Crystal record: Co3Au3Sn2 (P-4m2)

Co3Au3Sn2 was derived from Co3Cu3Sn2 (Pm; itself made from Cu3Sn by substitution) by replacing Cu by Au.

We optimised the atoms and lattice with plane-wave PBEsol, keeping the symmetry. We then ran the hybrid HSE06 on the result. For comparison we relaxed it with the machine-learned potential MACE-MPA-0 and r2SCAN.

Computing times, on virtual CPUs of a shared AMD EPYC server
Method | k-points | One run
PBEsol | 8×8×7 | 2.1 min on 1 CPU
r2SCAN | 8×8×7 | 3.8 min on 2 CPUs
HSE06 | 7×7×6 | 87 s on 12 CPUs
HISS | 7×7×6 | 2 min on 12 CPUs
MACE-MPA-0 | n/a | under 1 s on 1 CPU
PBEsol+DMFT (w2dynamics) | 8×8×6 | not given
One run is the wall time to compute the 8-atom cell from scratch, at fixed geometry with those k-points, plus any analysis of its bands, orbitals and charges, which differs between methods. DMFT's k-points and times are for primitive cells, which can have fewer atoms, and one run covers its bands and all the iterations of its loop.

The cell's proportions changed by 40% as it relaxed. HSE06 tends to make a metal's bands too wide and its moments too large, so a GGA is often nearer to measurement. The density of states is a broadened average over interpolated bands, and can be 20% or more from the value at the Fermi level itself. Bulk Co3Au3Sn2 was computed with parallel spins. At its relaxed geometry under PBEsol, the lower of two antiparallel starts ends within 15 meV per magnetic atom, so the true order is left open.

The crystal is tetragonal, P-4m2 (No. 115), with a = 4.090 Å, c = 7.241 Å. Its sites are Co 1a (0, 0, 0), 1d (0, 0, 1/2), 1c (1/2, 1/2, 1/2); Au 2g (1/2, 0, 0.264), 1b (1/2, 1/2, 0); Sn 2g (0, 1/2, 0.273).

At 0 K, MACE-MPA-0 finds no imaginary vibration in a supercell of 32 atoms. In PBEsol it is unstable against its elements.

Property | Method and value
Formation energy (eV/atom) | MACE-MPA-0 gives 0.130
Spin moment per atom (μB) | HSE06 gives 0.65, r2SCAN gives 0.66
Volume per atom (Å³) | MACE-MPA-0 gives 16.11
Bulk modulus (GPa) | MACE-MPA-0 gives 130
Density of states at E_F (states/eV per atom) | HSE06 gives 0.21, r2SCAN gives 0.47

Dynamical mean-field theory (PBEsol+DMFT in w2dynamics; U = 7.3 eV and J = 0.88 eV on Co d) describes the paramagnet at 600 K. Such results depend on U and J. The paramagnet is a Fermi liquid. It has a mass enhancement of 2.0 and unscreened d moments of up to 0.8 μB.